Relaxed structures: Mg3La3PdAu2

Films of Mg3La3PdAu2 with (10-10) faces were cut to different thicknesses. Each has the bulk's composition, and bare surfaces. Indices refer to the conventional cell of the ordered crystal (P-62m). The in-plane lattice was held at the bulk's, and all atoms relaxed.

Mg3La3PdAu2 (P-62m), relaxed in PBEsol:
{"group": "P-62m", "cell": {"a": 7.722, "c": 4.203}, "sites": [["Au", "2d", "1/3", "2/3", 0.5], ["La", "3f", 0, 0.5871, 0], ["Mg", "3g", 0, 0.2336, 0.5], ["Pd", "1a", 0, 0, 0]]}

The (10-10) surface of Mg3La3PdAu2 (P-62m), 6.7 Å film, relaxed in r2SCAN:
9
Lattice="7.8539 0 0 0 4.2179 0 0 0 18.529" pbc="T T F"
La 5.613 0 6.638
Au 7.826 2.109 7.204
Mg 2.903 2.109 7.658
La 0.668 0 9.265
Pd 4.114 0 9.265
Mg 5.731 2.109 9.265
Mg 2.903 2.109 10.871
Au 7.826 2.109 11.325
La 5.613 0 11.891

The (10-10) surface of Mg3La3PdAu2 (P-62m), 6.7 Å film, relaxed in PBEsol:
9
Lattice="7.7221 0 0 0 4.2024 0 0 0 18.529" pbc="T T F"
La 5.547 0 6.67
Au 7.691 2.101 7.222
Mg 2.846 2.101 7.65
La 0.648 0 9.265
Pd 4.014 0 9.265
Mg 5.643 2.101 9.265
Mg 2.846 2.101 10.879
Au 7.691 2.101 11.307
La 5.547 0 11.859

The (10-10) surface of Mg3La3PdAu2 (P-62m), 13.4 Å film, relaxed in r2SCAN:
18
Lattice="7.8539 0 0 0 4.2179 0 0 0 25.2164" pbc="T T F"
La 5.586 0 6.58
Au 7.793 2.109 7.194
Mg 2.865 2.109 7.538
Pd 4.006 0 9.091
La 0.664 0 9.249
Mg 5.726 2.109 9.232
Mg 3.049 2.109 10.734
Au 0.046 2.109 11.508
La 5.608 0 12.017
La 1.681 0 13.199
Au 3.973 2.109 13.708
Mg 6.976 2.109 14.482
La 4.591 0 15.968
Mg 1.799 2.109 15.985
Pd 0.079 0 16.126
Mg 6.792 2.109 17.679
Au 3.866 2.109 18.023
La 1.659 0 18.637

The (10-10) surface of Mg3La3PdAu2 (P-62m), 13.4 Å film, relaxed in PBEsol:
18
Lattice="7.7221 0 0 0 4.2024 0 0 0 25.2164" pbc="T T F"
La 5.531 0 6.677
Au 7.663 2.101 7.265
Mg 2.819 2.101 7.593
Pd 3.929 0 9.158
La 0.661 0 9.294
Mg 5.653 2.101 9.299
Mg 2.975 2.101 10.792
Au 0.029 2.101 11.523
La 5.49 0 12.021
La 1.629 0 13.195
Au 3.89 2.101 13.694
Mg 6.836 2.101 14.425
La 4.522 0 15.922
Mg 1.791 2.101 15.917
Pd 0.068 0 16.059
Mg 6.68 2.101 17.624
Au 3.802 2.101 17.951
La 1.67 0 18.539

The (10-10) surface of Mg3La3PdAu2 (P-62m), 20.1 Å film, relaxed in r2SCAN:
27
Lattice="7.8539 0 0 0 4.2179 0 0 0 31.9037" pbc="T T F"
La 5.555 0 6.537
Au 7.767 2.109 7.139
Mg 2.826 2.109 7.484
Pd 3.977 0 9.031
La 0.616 0 9.202
Mg 5.696 2.109 9.186
Mg 3.019 2.109 10.673
Au 0.043 2.109 11.453
La 5.594 0 11.98
La 1.689 0 13.155
Au 3.981 2.109 13.682
Mg 7.003 2.109 14.386
Pd 0.056 0 15.952
La 4.65 0 15.952
Mg 1.859 2.109 15.952
Mg 7.003 2.109 17.518
Au 3.981 2.109 18.222
La 1.689 0 18.749
La 5.594 0 19.924
Au 0.043 2.109 20.451
Mg 3.019 2.109 21.231
La 0.616 0 22.702
Mg 5.696 2.109 22.718
Pd 3.977 0 22.873
Mg 2.826 2.109 24.42
Au 7.767 2.109 24.765
La 5.555 0 25.367

The (10-10) surface of Mg3La3PdAu2 (P-62m), 20.1 Å film, relaxed in PBEsol:
27
Lattice="7.7221 0 0 0 4.2024 0 0 0 31.9037" pbc="T T F"
La 5.502 0 6.689
Au 7.639 2.101 7.265
Mg 2.787 2.101 7.597
Pd 3.906 0 9.153
La 0.623 0 9.303
Mg 5.63 2.101 9.309
Mg 2.956 2.101 10.791
Au 0.033 2.101 11.523
La 5.484 0 12.038
La 1.641 0 13.209
Au 3.901 2.101 13.719
Mg 6.86 2.101 14.39
Pd 0.045 0 15.952
La 4.571 0 15.952
Mg 1.846 2.101 15.952
Mg 6.86 2.101 17.513
Au 3.901 2.101 18.185
La 1.641 0 18.694
La 5.484 0 19.866
Au 0.033 2.101 20.381
Mg 2.956 2.101 21.113
La 0.623 0 22.601
Mg 5.63 2.101 22.594
Pd 3.906 0 22.751
Mg 2.787 2.101 24.307
Au 7.639 2.101 24.639
La 5.502 0 25.215
